Relaxed structures: SrSe

A uniaxial stress strained SrSe along [110]. Positive strain is tensile. The atoms and the rest of the lattice relaxed, so that the only stress is the imposed one.

SrSe (Fm-3m), relaxed in revPBE (VASP):
{"group": "Fm-3m", "cell": {"a": 6.365}, "sites": [["Se", "4b", 0, 0, 0.5], ["Sr", "4a", 0, 0, 0]]}

SrSe (Fm-3m), -0.8% uniaxial strain along [110], relaxed in PBEsol (Quantum ESPRESSO):
{"group": "Immm", "cell": {"a": 4.346, "b": 4.397, "c": 6.199}, "sites": [["Se", "2c", 0, 0, 0.5], ["Sr", "2a", 0, 0, 0]]}

SrSe (Fm-3m), -0.8% uniaxial strain along [110], relaxed in revPBE (VASP):
{"group": "Immm", "cell": {"a": 4.465, "b": 4.515, "c": 6.371}, "sites": [["Se", "2c", 0, 0, 0.5], ["Sr", "2a", 0, 0, 0]]}

SrSe (Fm-3m), -0.8% uniaxial strain along [110], relaxed in r2SCAN+D3(BJ) (GPAW):
{"group": "Immm", "cell": {"a": 4.376, "b": 4.428, "c": 6.242}, "sites": [["Se", "2c", 0, 0, 0.5], ["Sr", "2a", 0, 0, 0]]}

SrSe (Fm-3m), -0.8% uniaxial strain along [110], relaxed in LDA (SIESTA):
{"group": "Immm", "cell": {"a": 4.303, "b": 4.355, "c": 6.137}, "sites": [["Se", "2c", 0, 0, 0.5], ["Sr", "2a", 0, 0, 0]]}

SrSe (Fm-3m), -1.6% uniaxial strain along [110], relaxed in PBEsol (Quantum ESPRESSO):
{"group": "Immm", "cell": {"a": 4.311, "b": 4.414, "c": 6.202}, "sites": [["Se", "2c", 0, 0, 0.5], ["Sr", "2a", 0, 0, 0]]}

SrSe (Fm-3m), -1.6% uniaxial strain along [110], relaxed in revPBE (VASP):
{"group": "Immm", "cell": {"a": 4.429, "b": 4.529, "c": 6.376}, "sites": [["Se", "2c", 0, 0, 0.5], ["Sr", "2a", 0, 0, 0]]}

SrSe (Fm-3m), -1.6% uniaxial strain along [110], relaxed in r2SCAN+D3(BJ) (GPAW):
{"group": "Immm", "cell": {"a": 4.341, "b": 4.444, "c": 6.245}, "sites": [["Se", "2c", 0, 0, 0.5], ["Sr", "2a", 0, 0, 0]]}

SrSe (Fm-3m), -1.6% uniaxial strain along [110], relaxed in LDA (SIESTA):
{"group": "Immm", "cell": {"a": 4.268, "b": 4.373, "c": 6.14}, "sites": [["Se", "2c", 0, 0, 0.5], ["Sr", "2a", 0, 0, 0]]}

SrSe (Fm-3m), -2.4% uniaxial strain along [110], relaxed in PBEsol (Quantum ESPRESSO):
{"group": "Immm", "cell": {"a": 4.276, "b": 4.431, "c": 6.205}, "sites": [["Se", "2c", 0, 0, 0.5], ["Sr", "2a", 0, 0, 0]]}

SrSe (Fm-3m), -2.4% uniaxial strain along [110], relaxed in revPBE (VASP):
{"group": "Immm", "cell": {"a": 4.393, "b": 4.544, "c": 6.38}, "sites": [["Se", "2c", 0, 0, 0.5], ["Sr", "2a", 0, 0, 0]]}

SrSe (Fm-3m), -2.4% uniaxial strain along [110], relaxed in r2SCAN+D3(BJ) (GPAW):
{"group": "Immm", "cell": {"a": 4.306, "b": 4.461, "c": 6.248}, "sites": [["Se", "2c", 0, 0, 0.5], ["Sr", "2a", 0, 0, 0]]}

SrSe (Fm-3m), -2.4% uniaxial strain along [110], relaxed in LDA (SIESTA):
{"group": "Immm", "cell": {"a": 4.233, "b": 4.39, "c": 6.142}, "sites": [["Se", "2c", 0, 0, 0.5], ["Sr", "2a", 0, 0, 0]]}

SrSe (Fm-3m), -2.4% uniaxial strain along [110], other dimensions held, relaxed in PBEsol (Quantum ESPRESSO):
{"group": "Immm", "cell": {"a": 4.276, "b": 4.381, "c": 6.195}, "sites": [["Se", "2c", 0, 0, 0.5], ["Sr", "2a", 0, 0, 0]]}

SrSe (Fm-3m), -2.4% uniaxial strain along [110], other dimensions held, relaxed in revPBE (VASP):
{"group": "Immm", "cell": {"a": 4.393, "b": 4.501, "c": 6.366}, "sites": [["Se", "2c", 0, 0, 0.5], ["Sr", "2a", 0, 0, 0]]}

SrSe (Fm-3m), -2.4% uniaxial strain along [110], other dimensions held, relaxed in r2SCAN+D3(BJ) (GPAW):
{"group": "Immm", "cell": {"a": 4.306, "b": 4.412, "c": 6.239}, "sites": [["Se", "2c", 0, 0, 0.5], ["Sr", "2a", 0, 0, 0]]}

SrSe (Fm-3m), -2.4% uniaxial strain along [110], other dimensions held, relaxed in LDA (SIESTA):
{"group": "Immm", "cell": {"a": 4.233, "b": 4.337, "c": 6.134}, "sites": [["Se", "2c", 0, 0, 0.5], ["Sr", "2a", 0, 0, 0]]}
